Relaxed structures: UNi4Zn

One point defect at a time was put into UNi4Zn: Ni vacancy; U-on-Zn antisite; U vacancy. The perfect cell has 24 atoms. In each cell the atoms and the lattice relaxed.

UNi4Zn (F-43m), relaxed in PBEsol:
{"group": "F-43m", "cell": {"a": 6.764}, "sites": [["Ni", "16e", 0.1262, 0.1262, 0.8738], ["U", "4c", 0.25, 0.25, 0.25], ["Zn", "4b", 0, 0, 0.5]]}

A neutral Ni vacancy in UNi4Zn (F-43m), 24-atom cell, relaxed in PBEsol:
{"group": "R3m", "cell": {"a": 9.542, "c": 11.569}, "sites": [["Ni", "9b", 0.0082, 0.5041, 0.3772], ["Ni", "9b", 0.0822, 0.1645, 0.5305], ["Ni", "9b", 0.1678, 0.0839, 0.2125], ["Ni", "18c", 0.0021, 0.2516, 0.8782], ["U", "3a", 0, 0, 0.0011], ["U", "9b", 0.0064, 0.5032, 0.0023], ["Zn", "3a", 0, 0, 0.7463], ["Zn", "9b", 0.0026, 0.5013, 0.7524]]}

A neutral U-on-Zn antisite in UNi4Zn (F-43m), 24-atom cell, spin-polarized, relaxed in PBEsol:
{"group": "P-43m", "cell": {"a": 6.804}, "sites": [["Ni", "4e", 0.1237, 0.1237, 0.8763], ["Ni", "12i", 0.1206, 0.3705, 0.6295], ["U", "1b", 0.5, 0.5, 0.5], ["U", "4e", 0.2603, 0.2603, 0.2603], ["Zn", "3d", 0, 0, 0.5]]}
